Relaxed structures: MnFeCo3PtNi2

Biaxial strain was applied to MnFeCo3PtNi2 in the (001) plane. Positive strain is tensile. Indices refer to the conventional cell of the ordered crystal (P2/m). The atoms and the rest of the lattice relaxed, so that the only stress is the imposed one.

MnFeCo3PtNi2 (P2/m), spin-polarized, relaxed in PBEsol:
{"group": "P2/m", "cell": {"a": 5.065, "b": 3.528, "c": 5.085, "beta": 90.18}, "sites": [["Co", "1g", 0.5, 0, 0.5], ["Co", "2n", 0.257, 0.5, 0.2651], ["Fe", "1c", 0, 0, 0.5], ["Mn", "1d", 0.5, 0, 0], ["Ni", "2n", 0.2544, 0.5, 0.7439], ["Pt", "1a", 0, 0, 0]]}

MnFeCo3PtNi2 (P2/m), +1.2% biaxial strain in the (001) plane, spin-polarized, relaxed in PBEsol:
{"group": "P2/m", "cell": {"a": 5.046, "b": 3.57, "c": 5.125, "beta": 90.34}, "sites": [["Co", "1g", 0.5, 0, 0.5], ["Co", "2n", 0.2651, 0.5, 0.2572], ["Fe", "1d", 0.5, 0, 0], ["Mn", "1c", 0, 0, 0.5], ["Ni", "2n", 0.2545, 0.5, 0.7457], ["Pt", "1a", 0, 0, 0]]}

MnFeCo3PtNi2 (P2/m), +2.4% biaxial strain in the (001) plane, spin-polarized, relaxed in PBEsol:
{"group": "P2/m", "cell": {"a": 5.011, "b": 3.613, "c": 5.186, "beta": 90.45}, "sites": [["Co", "1g", 0.5, 0, 0.5], ["Co", "2n", 0.2651, 0.5, 0.2574], ["Fe", "1d", 0.5, 0, 0], ["Mn", "1c", 0, 0, 0.5], ["Ni", "2n", 0.253, 0.5, 0.7457], ["Pt", "1a", 0, 0, 0]]}

MnFeCo3PtNi2 (P2/m), +3.6% biaxial strain in the (001) plane, spin-polarized, relaxed in PBEsol:
{"group": "P2/m", "cell": {"a": 4.978, "b": 3.655, "c": 5.247, "beta": 90.52}, "sites": [["Co", "1g", 0.5, 0, 0.5], ["Co", "2n", 0.2649, 0.5, 0.2576], ["Fe", "1d", 0.5, 0, 0], ["Mn", "1c", 0, 0, 0.5], ["Ni", "2n", 0.2517, 0.5, 0.7457], ["Pt", "1a", 0, 0, 0]]}

MnFeCo3PtNi2 (P2/m), +3.6% biaxial strain in the (001) plane, other dimensions held, spin-polarized, relaxed in PBEsol:
{"group": "P2/m", "cell": {"a": 5.084, "b": 3.655, "c": 5.247, "beta": 90.19}, "sites": [["Co", "1g", 0.5, 0, 0.5], ["Co", "2n", 0.2661, 0.5, 0.2562], ["Fe", "1d", 0.5, 0, 0], ["Mn", "1c", 0, 0, 0.5], ["Ni", "2n", 0.2532, 0.5, 0.7462], ["Pt", "1a", 0, 0, 0]]}
